Relaxed structures: PTeAsSe2

In a sheet of PTeAsSe2, every As atom was replaced by N, Sb or Bi. Each began in the structure of PTeAsSe2, and the atoms and the in-plane lattice relaxed within its symmetry.

A sheet of PTeSbSe2, unstable to distortion according to a learned potential, relaxed in PBE (GPAW):
10
Lattice="10.2163 0 0 0 3.9125 0 0 0 18.7446" pbc="T T F"
Se 7.013 0 6.538
P 6.056 1.956 7.673
Se 0.707 1.956 7.817
Te 3.585 0 8.794
Sb 9.214 0 8.765
Se 7.109 1.956 9.721
P 1.962 1.956 10.02
Sb 4.988 0 11.239
Te 0.442 0 11.268
Se 3.398 1.956 12.254

A sheet of PTeBiSe2, unstable to distortion according to a learned potential, relaxed in PBE (GPAW):
10
Lattice="10.3635 0 0 0 3.9694 0 0 0 18.8268" pbc="T T F"
Se 6.974 0 6.611
Se 0.812 1.985 7.811
P 6.049 1.985 7.752
Bi 9.389 0 8.733
Te 3.632 0 8.815
Se 7.181 1.985 9.763
P 2.04 1.985 10.074
Te 0.511 0 11.303
Bi 5.105 0 11.314
Se 3.422 1.985 12.329

A sheet of PTeSbSe2, held on the lattice of PTeAsSe2, relaxed in PBE (GPAW):
10
Lattice="9.9036 0 0 0 3.7845 0 0 0 18.7259" pbc="T T F"
Se 6.688 0 6.394
P 5.74 1.892 7.594
Se 0.878 1.892 7.785
Sb 8.927 0 8.594
Te 3.599 0 8.906
Se 6.904 1.892 9.622
P 1.903 1.892 10.031
Te 0.255 0 11.186
Sb 4.924 0 11.404
Se 3.295 1.892 12.387
